Relaxed structures from a DFT study of Ge on Sc's site in Sc2O3 (Ia-3)

They can include metastable forms and reference structures, such as a clean host or a free molecule. Learned potentials proposed many of the starting structures, and made any amorphous part.

A periodic cell (GeO48Sc31, charge +1), relaxed in r2SCAN:
80
Lattice="0 0 -9.8336 0 9.8336 0 9.8336 0 0" pbc="T T T"
Sc 7.384 2.081 -9.816
Sc 2.453 2.799 -9.808
O 8.555 8.611 -9.043
O 3.546 1.295 -8.9
O 6.326 3.622 -8.897
O 1.392 6.242 -8.9
O 9.037 1.277 -8.613
O 5.861 6.326 -8.558
O 3.927 8.442 -8.552
O 1.223 9.039 -8.559
O 0.934 3.547 -8.541
O 6.239 0.934 -8.444
O 3.624 3.975 -8.442
O 8.548 5.905 -8.444
Sc 0.018 7.385 -7.756
Sc 4.931 2.465 -7.723
Sc 2.798 0.03 -7.381
Sc 2.11 4.932 -7.372
Sc 7.03 4.929 -7.378
Sc 7.752 9.814 -7.387
Sc 0.027 2.454 -7.037
Sc 4.902 7.374 -7.033
O 1.293 0.935 -6.289
O 8.555 3.972 -6.327
O 3.623 5.863 -6.305
O 6.209 8.893 -6.33
O 3.974 1.395 -6.209
O 5.862 3.53 -6.21
O 0.936 6.327 -6.212
O 8.897 8.44 -6.243
O 8.442 1.283 -5.906
O 1.393 3.626 -5.861
O 6.303 6.208 -5.866
O 3.507 8.557 -5.866
Sc -0.001 0 -4.918
Sc 4.917 0 -4.92
Sc 2.463 2.112 -4.904
Sc 7.374 2.801 -4.932
Sc 4.917 4.917 -4.92
Sc 9.832 4.917 -4.918
Sc 2.457 7.032 -4.908
Sc 7.367 7.721 -4.934
O 6.325 1.277 -3.974
O 3.53 3.624 -3.973
O 8.437 6.207 -3.978
O 1.391 8.549 -3.931
O 0.934 1.393 -3.595
O 8.894 3.505 -3.625
O 3.968 6.302 -3.627
O 5.856 8.439 -3.629
O 3.623 0.939 -3.51
O 6.208 3.969 -3.533
O 1.277 5.862 -3.511
O 8.537 8.898 -3.549
Sc 4.93 2.457 -2.803
Sc 9.803 7.378 -2.803
Sc 2.079 0.021 -2.452
Sc 2.799 4.902 -2.461
Sc 7.721 4.902 -2.467
Sc 7.031 9.804 -2.457
Sc 9.812 2.448 -2.082
Sc 4.902 7.368 -2.116
O 1.282 3.929 -1.393
O 6.206 5.857 -1.398
O 3.592 8.898 -1.397
O 8.609 0.792 -1.279
O 5.904 1.391 -1.285
O 3.97 3.509 -1.279
O 8.897 6.287 -1.297
O 0.793 8.556 -1.225
O 8.439 3.592 -0.939
O 3.505 6.209 -0.943
O 6.285 8.538 -0.938
O 1.276 1.222 -0.797
Ge 0 0 -0.002
Sc 4.915 0 -0.004
Sc 4.917 4.917 -0.001
Sc 9.831 4.917 -0.002
Sc 7.378 7.032 -0.032
Sc 2.448 7.752 -0.023

A periodic cell (GeO48Sc31, charge -1), relaxed in r2SCAN:
80
Lattice="0 0 -9.8336 0 9.8336 0 9.8336 0 0" pbc="T T T"
Ge 0.008 0.015 -9.824
Sc 4.921 0.006 -9.828
Sc 0.005 4.921 -9.828
Sc 4.922 4.924 -9.828
Sc 7.383 7.029 -9.811
Sc 2.466 7.713 -9.81
O 3.507 1.29 -8.89
O 6.3 3.637 -8.892
O 1.401 6.175 -8.894
O 8.364 8.503 -8.782
O 8.777 1.495 -8.48
O 0.943 3.509 -8.543
O 5.855 6.304 -8.531
O 4.025 8.446 -8.536
O 6.177 0.94 -8.432
O 3.633 3.986 -8.435
O 8.544 5.826 -8.436
O 1.356 8.772 -8.335
Sc 4.911 2.457 -7.727
Sc 9.824 7.377 -7.701
Sc 7.712 0.023 -7.367
Sc 2.108 4.913 -7.376
Sc 7.024 4.912 -7.373
Sc 2.819 9.82 -7.371
Sc 9.822 2.463 -7.015
Sc 4.935 7.386 -7.013
O 1.29 0.943 -6.326
O 8.543 3.992 -6.292
O 3.636 5.857 -6.31
O 6.211 8.904 -6.289
O 3.986 1.396 -6.201
O 5.854 3.525 -6.198
O 0.94 6.3 -6.198
O 8.903 8.442 -6.169
O 8.446 1.299 -5.812
O 1.397 3.633 -5.848
O 6.321 6.211 -5.843
O 3.543 8.542 -5.842
Sc 0.006 0.005 -4.914
Sc 4.923 0.006 -4.91
Sc 2.457 2.107 -4.923
Sc 7.385 2.822 -4.9
Sc 0.006 4.923 -4.91
Sc 4.922 4.923 -4.91
Sc 2.461 7.024 -4.922
Sc 7.389 7.739 -4.9
O 6.304 1.304 -3.977
O 3.522 3.636 -3.98
O 8.449 6.213 -3.973
O 1.398 8.546 -4.009
O 0.939 1.401 -3.658
O 8.905 3.544 -3.624
O 3.99 6.321 -3.624
O 5.861 8.45 -3.62
O 3.635 0.942 -3.534
O 6.209 3.989 -3.513
O 1.302 5.855 -3.53
O 8.556 8.902 -3.497
Sc 4.909 2.461 -2.81
Sc 0.024 7.384 -2.804
Sc 2.133 9.823 -2.457
Sc 7.029 0.024 -2.45
Sc 2.822 4.935 -2.448
Sc 7.737 4.932 -2.446
Sc 0.024 2.467 -2.121
Sc 4.933 7.389 -2.095
O 8.504 1.051 -1.466
O 1.298 4.022 -1.387
O 6.213 5.86 -1.385
O 3.665 8.905 -1.389
O 5.825 1.401 -1.289
O 3.991 3.542 -1.291
O 8.9 6.335 -1.279
O 1.052 8.365 -1.332
O 1.496 1.355 -1.057
O 8.443 3.664 -0.931
O 3.544 6.211 -0.929
O 6.336 8.556 -0.933
Sc 7.375 2.133 -0.01
Sc 2.464 2.819 -0.012

A periodic cell (GeO48Sc31, atomic moments summing to 0.8 μB), relaxed in r2SCAN:
80
Lattice="0 0 -9.8336 0 9.8336 0 9.8336 0 0" pbc="T T T"
Ge 0.004 0.006 -9.829
Sc 4.921 0.006 -9.829
Sc 7.392 2.105 -9.82
Sc 2.459 2.809 -9.821
Sc 0.004 4.922 -9.827
Sc 4.924 4.923 -9.827
O 3.536 1.296 -8.888
O 6.318 3.632 -8.889
O 1.4 6.217 -8.892
O 8.479 8.572 -8.926
O 8.932 1.37 -8.557
O 0.944 3.535 -8.538
O 5.863 6.319 -8.542
O 3.975 8.448 -8.54
O 1.277 8.931 -8.463
O 6.216 0.941 -8.435
O 3.634 3.983 -8.435
O 8.551 5.875 -8.436
Sc 4.927 2.465 -7.718
Sc 0.013 7.392 -7.729
Sc 2.808 0.014 -7.373
Sc 7.742 0.001 -7.38
Sc 2.113 4.927 -7.37
Sc 7.034 4.926 -7.372
Sc 0.012 2.461 -7.025
Sc 4.921 7.382 -7.021
O 1.295 0.945 -6.298
O 8.553 3.983 -6.305
O 3.632 5.864 -6.303
O 6.213 8.902 -6.307
O 3.982 1.399 -6.199
O 5.864 3.532 -6.2
O 0.944 6.319 -6.201
O 8.903 8.447 -6.206
O 8.448 1.293 -5.86
O 1.399 3.634 -5.851
O 6.315 6.212 -5.851
O 3.528 8.555 -5.852
Sc 0.007 0.006 -4.91
Sc 4.923 0.007 -4.911
Sc 2.463 2.115 -4.906
Sc 7.383 2.811 -4.913
Sc 0.006 4.923 -4.911
Sc 4.923 4.923 -4.912
Sc 2.462 7.035 -4.909
Sc 7.381 7.732 -4.916
O 6.318 1.291 -3.97
O 3.532 3.634 -3.97
O 8.445 6.212 -3.971
O 1.398 8.551 -3.959
O 0.941 1.401 -3.617
O 8.902 3.527 -3.621
O 3.982 6.313 -3.621
O 5.863 8.447 -3.622
O 3.633 0.946 -3.515
O 6.213 3.982 -3.519
O 1.292 5.864 -3.516
O 8.549 8.902 -3.524
Sc 4.927 2.462 -2.799
Sc 9.831 7.385 -2.798
Sc 2.81 4.921 -2.451
Sc 7.733 4.919 -2.453
Sc 2.104 0.015 -2.443
Sc 7.036 9.832 -2.449
Sc 0 2.455 -2.092
Sc 4.919 7.381 -2.102
O 8.572 0.908 -1.354
O 1.293 3.974 -1.385
O 6.212 5.863 -1.388
O 3.626 8.904 -1.388
O 5.874 1.397 -1.281
O 3.982 3.528 -1.279
O 8.901 6.31 -1.284
O 0.909 8.479 -1.262
O 1.37 1.276 -0.901
O 8.445 3.627 -0.932
O 3.527 6.213 -0.932
O 6.309 8.549 -0.932
Sc 7.386 7.036 -0.002
Sc 2.454 7.742 0.001

A periodic cell (GeO48Sc31, charge +1), relaxed in r2SCAN:
80
Lattice="0 0 -9.8336 0 9.8336 0 9.8336 0 0" pbc="T T T"
Sc 0.023 0.031 -9.828
Sc 4.921 0.012 -9.832
Sc 2.432 2.806 -9.828
Sc 7.382 7.04 -9.83
Sc 2.472 7.739 -9.826
O 6.304 3.634 -8.893
O 1.393 6.233 -8.887
O 8.494 8.557 -8.894
O 3.379 1.217 -8.767
O 0.931 3.54 -8.551
O 8.896 1.399 -8.547
O 5.828 6.342 -8.549
O 3.938 8.556 -8.466
O 6.195 0.949 -8.446
O 3.625 3.958 -8.446
O 8.539 5.876 -8.429
O 1.41 8.974 -8.351
Sc 4.913 2.46 -7.721
Sc 0.017 7.378 -7.714
Ge 2.805 0.001 -7.375
Sc 7.73 -0.001 -7.378
Sc 2.111 4.917 -7.378
Sc 7.023 4.918 -7.378
Sc 0.016 2.456 -7.043
Sc 4.91 7.375 -7.031
O 1.408 0.863 -6.402
O 3.94 1.282 -6.286
O 8.539 3.959 -6.325
O 3.625 5.875 -6.311
O 6.195 8.884 -6.309
O 5.829 3.496 -6.205
O 0.93 6.293 -6.205
O 8.895 8.434 -6.208
O 3.377 8.618 -5.984
O 8.494 1.276 -5.862
O 1.393 3.601 -5.868
O 6.304 6.199 -5.862
Sc 2.472 2.095 -4.927
Sc 7.38 2.792 -4.927
Sc 4.912 4.919 -4.918
Sc 9.828 4.902 -4.917
Sc 2.433 7.026 -4.929
Sc 7.379 7.715 -4.919
Sc 0.023 9.801 -4.927
Sc 4.922 9.824 -4.923
O 6.301 1.271 -4
O 3.523 3.62 -3.988
O 8.445 6.203 -3.976
O 1.4 8.534 -3.955
O 0.951 1.392 -3.673
O 8.885 3.515 -3.639
O 3.965 6.322 -3.638
O 5.847 8.44 -3.635
O 3.634 0.932 -3.544
O 6.205 3.97 -3.532
O 1.286 5.852 -3.533
O 8.554 8.898 -3.534
Sc 4.916 2.459 -2.814
Sc 0 7.37 -2.793
Sc 2.117 0.001 -2.462
Sc 7.032 0.001 -2.46
Sc 2.801 4.915 -2.461
Sc 7.719 4.917 -2.46
Sc 0 2.464 -2.129
Sc 4.915 7.375 -2.108
O 8.555 0.936 -1.388
O 1.285 3.982 -1.388
O 6.203 5.864 -1.39
O 3.633 8.903 -1.375
O 5.847 1.396 -1.286
O 3.966 3.511 -1.283
O 8.887 6.317 -1.284
O 0.953 8.442 -1.249
O 1.399 1.297 -0.968
O 8.445 3.63 -0.947
O 3.521 6.214 -0.935
O 6.3 8.561 -0.921
Sc 7.38 2.119 -0.002
Sc 4.913 4.916 -0.003
Sc 9.827 4.93 -0.003

A periodic cell (GeO48Sc31, charge -1), relaxed in r2SCAN:
80
Lattice="0 0 -9.8336 0 9.8336 0 9.8336 0 0" pbc="T T T"
Sc 7.365 2.092 -9.829
Sc 4.918 4.912 -9.822
Sc 7.368 7.008 -9.83
Sc 4.911 9.809 -9.817
O 3.594 1.341 -9.004
O 6.313 3.613 -8.893
O 1.394 6.183 -8.9
O 8.417 8.532 -8.895
O 4.034 8.325 -8.618
O 8.899 1.386 -8.545
O 0.934 3.517 -8.541
O 5.876 6.282 -8.536
O 1.233 8.838 -8.498
O 6.215 0.922 -8.432
O 3.626 3.989 -8.435
O 8.551 5.838 -8.443
Sc 4.909 2.437 -7.728
Sc 9.825 7.36 -7.731
Sc 2.106 4.913 -7.371
Sc 7.015 4.916 -7.37
Ge 2.724 9.829 -7.396
Sc 7.733 9.829 -7.373
Sc 9.819 2.47 -7.015
Sc 4.909 7.388 -7.004
O 1.226 0.997 -6.259
O 8.55 3.994 -6.299
O 3.628 5.829 -6.305
O 6.224 8.902 -6.308
O 5.878 3.542 -6.209
O 0.937 6.313 -6.204
O 8.904 8.44 -6.204
O 4.045 1.499 -6.119
O 8.41 1.295 -5.855
O 1.397 3.646 -5.845
O 6.312 6.21 -5.843
O 3.64 8.444 -5.692
Sc 4.913 0.011 -4.927
Sc 9.824 0.012 -4.905
Sc 2.467 2.111 -4.917
Sc 7.371 2.815 -4.911
Sc 0.005 4.92 -4.913
Sc 4.918 4.908 -4.916
Sc 2.476 7.008 -4.902
Sc 7.372 7.735 -4.913
O 6.329 1.297 -3.954
O 3.524 3.63 -3.966
O 8.439 6.205 -3.978
O 1.382 8.544 -3.991
O 0.932 1.387 -3.6
O 8.901 3.523 -3.621
O 3.993 6.284 -3.61
O 5.871 8.437 -3.616
O 3.626 0.939 -3.502
O 6.209 3.979 -3.519
O 1.288 5.848 -3.507
O 8.542 8.895 -3.518
Sc 4.92 2.447 -2.804
Sc 0.001 7.377 -2.817
Sc 2.817 4.907 -2.453
Sc 7.731 4.912 -2.456
Sc 2.102 9.829 -2.458
Sc 7.016 9.83 -2.454
Sc 9.832 2.449 -2.095
Sc 4.92 7.372 -2.105
O 8.539 0.933 -1.395
O 1.287 3.972 -1.397
O 6.209 5.841 -1.391
O 3.624 8.884 -1.407
O 5.861 1.384 -1.287
O 3.988 3.526 -1.291
O 8.899 6.301 -1.29
O 0.93 8.441 -1.315
O 1.382 1.283 -0.923
O 8.435 3.62 -0.933
O 3.524 6.187 -0.94
O 6.321 8.527 -0.942
Sc 2.469 2.813 -0.002
Sc 0.002 4.906 0.001
Sc 2.465 7.71 -0.004
Sc 9.82 9.816 -0.014

A periodic cell (GeO48Sc31, atomic moments summing to 0.9 μB), relaxed in r2SCAN:
80
Lattice="0 0 -9.8336 0 9.8336 0 9.8336 0 0" pbc="T T T"
Sc 7.374 2.105 -9.829
Sc 2.453 2.805 -9.831
Sc 4.919 4.912 -9.827
Sc 9.832 4.916 -9.83
Sc 7.378 7.025 -9.826
Sc 2.47 7.722 -9.829
Sc 4.909 9.828 -9.818
O 3.484 1.268 -8.871
O 6.309 3.623 -8.89
O 1.393 6.209 -8.889
O 8.462 8.544 -8.891
O 8.897 1.39 -8.543
O 0.936 3.526 -8.544
O 5.856 6.307 -8.539
O 3.98 8.432 -8.542
O 6.204 0.934 -8.437
O 3.628 3.969 -8.44
O 8.548 5.856 -8.431
O 1.327 8.919 -8.411
Sc 4.912 2.445 -7.716
Sc 0.008 7.369 -7.717
Sc 2.11 4.911 -7.372
Sc 7.024 4.913 -7.371
Ge 2.759 9.831 -7.383
Sc 7.73 9.828 -7.372
Sc 0.005 2.457 -7.028
Sc 4.909 7.378 -7.017
O 1.326 0.911 -6.34
O 8.547 3.97 -6.309
O 3.627 5.846 -6.304
O 6.21 8.888 -6.307
O 3.986 1.395 -6.195
O 5.858 3.518 -6.203
O 0.937 6.299 -6.201
O 8.898 8.434 -6.202
O 8.461 1.28 -5.855
O 1.394 3.616 -5.855
O 6.309 6.201 -5.851
O 3.509 8.54 -5.845
Sc 2.471 2.101 -4.917
Sc 7.377 2.797 -4.916
Sc 0.001 4.909 -4.912
Sc 4.919 4.912 -4.914
Sc 2.459 7.015 -4.912
Sc 7.375 7.72 -4.912
Sc 0.01 9.816 -4.913
Sc 4.91 9.827 -4.926
O 6.314 1.28 -3.974
O 3.527 3.623 -3.974
O 8.444 6.201 -3.973
O 1.394 8.534 -3.966
O 0.941 1.386 -3.637
O 8.894 3.517 -3.628
O 3.981 6.301 -3.621
O 5.861 8.436 -3.623
O 3.632 0.934 -3.518
O 6.209 3.971 -3.523
O 1.289 5.847 -3.518
O 8.55 8.892 -3.524
Sc 4.922 2.451 -2.805
Sc 0.002 7.369 -2.8
Sc 2.81 4.909 -2.455
Sc 7.726 4.912 -2.455
Sc 2.111 9.83 -2.458
Sc 7.026 9.829 -2.454
Sc 0.001 2.455 -2.111
Sc 4.922 7.372 -2.104
O 8.549 0.934 -1.388
O 1.288 3.974 -1.389
O 6.208 5.852 -1.386
O 3.63 8.89 -1.39
O 5.855 1.387 -1.282
O 3.979 3.517 -1.284
O 8.894 6.306 -1.282
O 0.942 8.439 -1.275
O 1.392 1.288 -0.945
O 8.443 3.623 -0.937
O 3.526 6.2 -0.935
O 6.31 8.543 -0.928
Sc 0.007 0.009 0.001

A periodic cell (GeO96Sc63, charge +1), relaxed in r2SCAN:
160
Lattice="-9.8336 -9.8336 0 -9.8336 0 -9.8336 0 -9.8336 -9.8336" pbc="T T T"
O -11.111 -11.057 -18.873
O -13.803 -13.345 -18.385
O -16.045 -15.69 -18.272
Sc -12.639 -14.741 -17.211
Sc -11.915 -9.851 -17.217
Sc -14.754 -12.293 -16.858
Sc -9.807 -7.384 -16.864
O -13.454 -10.772 -16.156
O -16.043 -13.809 -16.141
O -10.775 -11.231 -16.076
O -8.54 -8.903 -16.134
O -15.691 -18.272 -16.045
O -13.81 -16.141 -16.043
O -18.272 -16.045 -15.691
O -13.36 -13.463 -15.693
O -11.231 -8.55 -15.737
Sc -12.293 -16.858 -14.754
Sc -14.751 -14.751 -14.751
Sc -12.296 -11.945 -14.758
Sc -17.212 -12.638 -14.741
Sc -9.833 -9.837 -14.75
Sc -7.373 -7.729 -14.741
O -13.345 -18.385 -13.802
O -16.142 -16.043 -13.81
O -11.232 -13.466 -13.814
O -8.448 -11.126 -13.814
O -13.353 -8.549 -13.816
O -10.772 -16.157 -13.454
O -15.693 -13.36 -13.463
O -13.815 -11.231 -13.467
O -8.901 -8.446 -13.463
O -10.771 -6.314 -13.466
O -13.463 -15.694 -13.36
O -8.55 -13.817 -13.353
O -11.124 -10.775 -13.372
O -6.202 -8.896 -13.354
O -18.386 -13.803 -13.345
Sc -14.742 -17.211 -12.638
Sc -9.837 -12.296 -12.642
Sc -16.858 -14.754 -12.293
Sc -11.945 -14.757 -12.296
Sc -2.804 -9.861 -12.283
Sc -12.642 -9.837 -12.296
Sc -7.729 -9.835 -12.291
Sc -11.938 -4.926 -12.295
Sc -9.852 -17.217 -11.915
Sc -14.758 -12.296 -11.945
Sc -4.926 -12.295 -11.938
Sc -9.832 -7.377 -11.939
O -8.55 -15.737 -11.231
O -13.467 -13.815 -11.231
O -16.076 -10.774 -11.232
O -6.205 -10.766 -11.222
O -11.123 -8.896 -11.229
O -8.541 -5.854 -11.22
O -11.058 -18.872 -11.11
O -10.775 -13.372 -11.124
O -8.898 -11.229 -11.123
O -18.873 -11.11 -11.058
O -13.814 -8.447 -11.126
O -3.931 -8.436 -11.117
O -5.85 -6.314 -11.118
O -10.764 -3.533 -11.127
O -11.232 -16.076 -10.774
O -16.157 -13.453 -10.772
O -6.314 -13.466 -10.771
O -13.373 -11.124 -10.775
O -3.534 -11.128 -10.765
O -8.438 -8.544 -10.77
O -11.222 -6.204 -10.766
Sc -17.217 -11.915 -9.852
Sc -12.284 -2.804 -9.861
Sc -7.384 -16.864 -9.807
Sc -9.837 -14.75 -9.833
Sc -12.296 -12.642 -9.837
Sc -7.378 -11.939 -9.832
Sc -14.751 -9.833 -9.837
Sc -9.834 -9.834 -9.834
Sc -4.917 -9.835 -9.83
Sc -2.45 -7.752 -9.816
Sc -12.29 -7.729 -9.835
Sc -7.372 -7.025 -9.831
Sc -9.831 -4.918 -9.835
Sc -4.917 -4.917 -9.834
O -8.446 -13.463 -8.901
O -11.23 -11.123 -8.897
O -16.134 -8.539 -8.903
O -6.295 -8.543 -8.892
O -13.354 -6.201 -8.897
O -3.511 -6.214 -8.896
O -8.436 -3.591 -8.893
O -15.737 -11.231 -8.55
O -0.795 -8.557 -8.61
O -8.61 -0.795 -8.557
O -8.904 -16.134 -8.54
O -13.818 -13.353 -8.549
O -5.854 -11.22 -8.542
O -10.77 -8.438 -8.544
O -8.893 -6.295 -8.543
O -11.127 -13.813 -8.447
O -8.545 -10.771 -8.438
O -13.464 -8.901 -8.446
O -3.592 -8.893 -8.436
O -6.201 -5.853 -8.436
O -11.118 -3.93 -8.437
Sc -9.816 -2.45 -7.752
Sc -9.836 -12.29 -7.729
Sc -14.742 -7.372 -7.729
Sc -4.91 -7.371 -7.722
Sc -7.73 -14.741 -7.373
Sc -16.864 -9.806 -7.384
Sc -11.939 -9.832 -7.377
Sc -7.026 -9.83 -7.372
Sc -7.723 -4.91 -7.371
Sc -2.81 -4.913 -7.374
Sc -9.831 -7.371 -7.025
Sc -4.927 -2.456 -7.029
O -13.466 -10.771 -6.313
O -8.544 -8.893 -6.295
O -11.118 -5.85 -6.315
O -1.282 -5.864 -6.323
O -6.205 -3.974 -6.307
O -8.897 -13.354 -6.201
O -10.766 -11.221 -6.204
O -5.853 -8.436 -6.201
O -3.974 -6.307 -6.204
O -8.896 -3.511 -6.214
O -6.315 -11.118 -5.851
O -11.22 -8.541 -5.854
O -8.436 -6.201 -5.853
O -3.526 -3.624 -5.857
O -6.323 -1.282 -5.865
Sc -12.295 -11.938 -4.926
Sc -9.835 -9.83 -4.917
Sc -4.917 -9.834 -4.917
Sc -7.372 -7.722 -4.91
Sc -2.456 -7.029 -4.926
Sc -9.834 -4.917 -4.917
Sc -4.917 -4.917 -4.916
Sc 0 -4.917 -4.917
Sc -7.375 -2.81 -4.913
Sc -4.917 0 -4.917
O -6.308 -6.204 -3.974
O -1.395 -3.622 -3.977
O -8.437 -11.117 -3.931
O -8.893 -8.436 -3.591
O -5.858 -3.526 -3.624
O -3.978 -1.395 -3.623
O -11.128 -10.764 -3.533
O -6.214 -8.895 -3.511
O -3.624 -5.858 -3.527
Sc -9.862 -12.283 -2.804
Sc -4.914 -7.375 -2.81
Sc -7.753 -9.816 -2.45
Sc -7.029 -4.926 -2.456
O -3.623 -3.977 -1.395
O -5.864 -6.323 -1.282
O -8.557 -8.61 -0.795
Sc -4.917 -4.917 0
Ge 0 0 0

A periodic cell (GeO96Sc63, charge -1), relaxed in r2SCAN:
160
Lattice="-9.8336 -9.8336 0 -9.8336 0 -9.8336 0 -9.8336 -9.8336" pbc="T T T"
O -11.31 -11.168 -18.622
O -13.82 -13.364 -18.376
O -16.035 -15.686 -18.273
Sc -12.649 -14.755 -17.208
Sc -11.959 -9.814 -17.207
Sc -14.745 -12.289 -16.857
Sc -9.849 -7.373 -16.856
O -8.547 -8.891 -16.152
O -16.036 -13.812 -16.145
O -13.466 -10.768 -16.132
O -15.686 -18.274 -16.035
O -13.813 -16.146 -16.036
O -10.769 -11.223 -16.01
O -18.273 -16.036 -15.686
O -13.353 -13.459 -15.685
O -11.221 -8.539 -15.65
Sc -17.208 -12.649 -14.755
Sc -9.833 -9.832 -14.753
Sc -7.376 -7.726 -14.756
Sc -12.289 -16.857 -14.745
Sc -14.749 -14.75 -14.749
Sc -12.288 -11.933 -14.745
O -13.363 -18.376 -13.819
O -16.146 -16.036 -13.813
O -11.225 -13.456 -13.811
O -8.434 -11.121 -13.811
O -13.36 -8.541 -13.81
O -10.768 -16.133 -13.467
O -15.685 -13.354 -13.458
O -13.812 -11.225 -13.456
O -8.891 -8.438 -13.461
O -10.772 -6.309 -13.458
O -13.459 -15.686 -13.354
O -18.376 -13.82 -13.363
O -8.541 -13.811 -13.36
O -6.208 -8.896 -13.358
O -11.121 -10.768 -13.342
Sc -14.754 -17.209 -12.649
Sc -9.831 -12.29 -12.646
Sc -16.856 -14.745 -12.289
Sc -11.933 -14.746 -12.288
Sc -12.646 -9.831 -12.289
Sc -7.725 -9.835 -12.293
Sc -2.808 -9.82 -12.292
Sc -11.942 -4.911 -12.291
Sc -9.812 -17.207 -11.959
Sc -14.745 -12.288 -11.932
Sc -4.91 -12.291 -11.942
Sc -9.834 -7.376 -11.942
O -11.167 -18.624 -11.306
O -8.538 -15.651 -11.22
O -13.456 -13.812 -11.225
O -18.621 -11.31 -11.17
O -16.01 -10.769 -11.223
O -6.206 -10.777 -11.231
O -11.122 -8.895 -11.226
O -8.547 -5.859 -11.234
O -10.768 -13.343 -11.12
O -8.895 -11.227 -11.122
O -13.81 -8.434 -11.12
O -4.012 -8.447 -11.129
O -5.856 -6.309 -11.126
O -10.776 -3.517 -11.12
O -11.223 -16.011 -10.769
O -16.132 -13.466 -10.768
O -6.308 -13.458 -10.772
O -13.342 -11.121 -10.768
O -3.516 -11.12 -10.777
O -8.441 -8.547 -10.774
O -11.231 -6.207 -10.777
Sc -2.462 -7.707 -9.851
Ge -9.833 -19.66 -9.83
Sc -7.372 -16.856 -9.849
Sc -9.832 -14.753 -9.833
Sc -12.289 -12.647 -9.83
Sc -17.208 -11.959 -9.813
Sc -7.375 -11.943 -9.834
Sc -14.753 -9.834 -9.832
Sc -9.834 -9.835 -9.834
Sc -4.916 -9.834 -9.836
Sc -12.293 -7.726 -9.834
Sc -7.379 -7.022 -9.838
Sc -9.836 -4.916 -9.834
Sc -4.918 -4.917 -9.834
Sc -12.293 -2.809 -9.819
O -8.437 -13.462 -8.89
O -11.227 -11.122 -8.895
O -16.152 -8.547 -8.89
O -6.326 -8.547 -8.901
O -13.359 -6.209 -8.896
O -3.538 -6.201 -8.9
O -8.445 -3.662 -8.902
O -8.891 -16.152 -8.547
O -13.811 -13.36 -8.541
O -15.65 -11.221 -8.539
O -5.858 -11.234 -8.548
O -10.774 -8.442 -8.547
O -1.062 -8.343 -8.487
O -8.901 -6.327 -8.547
O -11.121 -13.811 -8.434
O -8.547 -10.775 -8.442
O -13.462 -8.891 -8.437
O -3.662 -8.902 -8.444
O -6.212 -5.857 -8.443
O -11.13 -4.013 -8.448
O -8.485 -1.066 -8.339
Sc -9.834 -12.293 -7.726
Sc -14.757 -7.377 -7.725
Sc -4.923 -7.38 -7.735
Sc -9.852 -2.462 -7.707
Sc -7.725 -14.757 -7.376
Sc -16.857 -9.85 -7.372
Sc -11.943 -9.834 -7.375
Sc -7.022 -9.838 -7.379
Sc -7.735 -4.923 -7.38
Sc -2.811 -4.924 -7.378
Sc -9.838 -7.38 -7.022
Sc -4.912 -2.459 -7.018
O -13.458 -10.772 -6.308
O -8.547 -8.901 -6.326
O -11.126 -5.857 -6.309
O -1.292 -5.845 -6.301
O -6.209 -3.982 -6.314
O -8.896 -13.359 -6.208
O -10.777 -11.231 -6.206
O -5.857 -8.443 -6.212
O -3.983 -6.315 -6.208
O -8.9 -3.538 -6.201
O -6.308 -11.126 -5.857
O -11.234 -8.548 -5.858
O -8.443 -6.213 -5.857
O -3.521 -3.632 -5.854
O -6.3 -1.292 -5.845
Sc -12.291 -11.942 -4.91
Sc -9.834 -9.836 -4.916
Sc -4.917 -9.834 -4.917
Sc -7.38 -7.735 -4.923
Sc -2.459 -7.018 -4.912
Sc -9.834 -4.918 -4.917
Sc -4.918 -4.918 -4.918
Sc 0 -4.916 -4.916
Sc -7.378 -2.811 -4.924
Sc -4.916 0 -4.916
O -8.447 -11.13 -4.014
O -6.315 -6.209 -3.983
O -1.393 -3.631 -3.979
O -8.902 -8.445 -3.661
O -5.854 -3.522 -3.632
O -3.979 -1.393 -3.631
O -11.12 -10.776 -3.516
O -6.201 -8.9 -3.537
O -3.632 -5.855 -3.522
Sc -9.819 -12.293 -2.808
Sc -4.924 -7.379 -2.811
Sc -7.708 -9.852 -2.461
Sc -7.018 -4.912 -2.459
O -3.631 -3.98 -1.393
O -5.845 -6.301 -1.292
O -8.342 -8.486 -1.062
Sc -4.916 -4.916 0
